Computed properties of BaPO3 (R3m)

This crystal was built from BaBiO3 (R3) by replacing Bi by P.

Method
The geometry is from HSE06 (our DFT code, 420 eV cutoff) under symmetry constraints. Values from r2SCAN (our DFT code) and the machine-learned potential MACE-MPA-0 follow a separate relaxation.

Computing times, on virtual CPUs of a shared Intel Xeon server
Method | k-points | One run
HSE06 (our DFT code) | 3×3×3 | 2.5 min on 1 CPU
r2SCAN (our DFT code) | 5×5×5 | 2.1 min on 1 CPU
r2SCAN+D4 (our DFT code) | 5×5×5 | 1.8 min on 2 CPUs
RS-DDH (VASP) | 3×3×3 | not given
MACE-MPA-0 | n/a | under 1 s on 1 CPU
One run is the wall time to compute the 10-atom cell from scratch, at fixed geometry with those k-points, plus any analysis of its bands, orbitals and charges, which differs between methods. One run of RS-DDH (VASP) leaves out the run for its permittivity. Semilocal runs correct the energies, forces and stresses of HSE06 (our DFT code) for a coarse k-mesh, and a single run's time leaves them out.

An atom moved by 2.1 Å as the cell relaxed, so its bonds may not be those that it was built with. The cell's proportions changed by 33% as it relaxed. A machine-learned potential finds that this structure, once disturbed, distorts and gains at least 270 meV per atom. The formation energy's elemental references include orthorhombic P. The HSE06 k-mesh is coarse, which can put its gap about 0.05 eV off.

Structure
The crystal is trigonal (R3m). Its primitive cell in fractional coordinates:
a, b, c = 8.406, 8.406, 8.406 Å; α, β, γ = 43.52°, 43.52°, 43.52°
O 0.0071 0.0071 0.4175
O 0.0071 0.4175 0.0071
O 0.4175 0.0071 0.0071
O 0.7688 0.7688 0.371
O 0.7688 0.371 0.7688
O 0.371 0.7688 0.7688
Ba 0.9158 0.9158 0.9158
Ba 0.7319 0.7319 0.7319
P 0.6038 0.6038 0.6038
P 0.1444 0.1444 0.1444

Properties
Band gap (eV): HSE06 gives 2.20, r2SCAN gives 1.35
Formation energy (eV/atom): HSE06 gives −2.372, r2SCAN gives −2.448, MACE-MPA-0 gives −2.465
Volume per atom (Å³): HSE06 gives 25.56, r2SCAN gives 25.24, MACE-MPA-0 gives 26.00
Harmonic-mean electron mass (m_e): r2SCAN gives 1.410

In HSE06 the gap is indirect. The hybrid RS-DDH in the program VASP disagrees on the band gap, giving 3.74 eV.

Stability
At 0 K, HSE06 finds a vibration that is very soft or unstable.